Crystal record: CuAg7S4 (Cm)

CuAg7S4 was built from Cu2Te (C2/m) by replacing Te by S, then replacing 87.5% of the Cu by Ag in an ordered pattern.

How was it computed?
Structure relaxed by rVV10 in our DFT code. Relaxed separately: the hybrid HSE06+D3(BJ) (our DFT code).

Computing times, on virtual CPUs of a shared AMD EPYC server
Method | k-points | One run
rVV10 (our DFT code) | 8×5×8 | 1.9 min on 2 CPUs
r2SCAN+D3(BJ) (our DFT code) | 8×5×8 | 2.1 min on 2 CPUs
HSE06+D3(BJ) (our DFT code) | 8×5×8 | 2.4 min on 16 CPUs
HSE06+D3(BJ) (VASP) | 5×3×5 | not given
One run is the wall time to compute the 12-atom cell from scratch, at fixed geometry with those k-points, plus any analysis of its bands, orbitals and charges, which differs between methods.

An atom moved by 1.0 Å as the cell relaxed, so its bonds may not be those that it was built with. A machine-learned potential finds that this structure, once disturbed, distorts and gains at least 42 meV per atom. The formation energy's elemental references include the S8 molecule. HSE06+D3(BJ) (our DFT code): In tests on layered crystals, this functional made a layer's own lattice about 1% too small, and put the layers about 3% too close. HSE06+D3(BJ) tends to make a metal's bands too wide and its moments too large, so a GGA is often nearer to measurement. The density of states is a broadened average over interpolated bands, and can be 20% or more from the value at the Fermi level itself. The geometry comes from the rVV10 functional, which tends to make lattice constants too large, by up to about 3%.

Where are the atoms?
The crystal is monoclinic (Cm). Its primitive cell in POSCAR format:
CuAg7S4
1.0
0 4.0056 0
-8.6464 0 -0.325
3.1036 2.0028 6.9684
Ag Cu S
7 1 4
Direct
0.8892 0.1418 0.2216
0.3908 0.6357 0.2185
0.5836 0.3319 0.8327
0.0699 0.8467 0.8602
0.7845 0.9183 0.431
0.7128 0.6692 0.5745
0.2384 0.1761 0.5232
0.2932 0.4342 0.4137
0.6052 0.0145 0.7895
0.1291 0.4997 0.7417
0.8935 0.4246 0.213
0.4098 0.9072 0.1804

What does the calculation predict?
Method | Formation energy (eV/atom) | Volume per atom (Å³) | Density of states within 0.4 eV of E_F (states/eV per atom)
rVV10 | −0.038 | 19.78 | 0.09
HSE06+D3(BJ) | −0.081 | 17.96 | 0.03

It has no band gap in rVV10. It has none in HSE06+D3(BJ) either. Local-orbital vdW-DF-C09 in the program SIESTA has no result, as its relaxation didn't settle in 14 steps.

What is known of its stability?
At 0 K, rVV10 finds it unstable, with imaginary vibration at the zone centre (down to 67i cm⁻¹).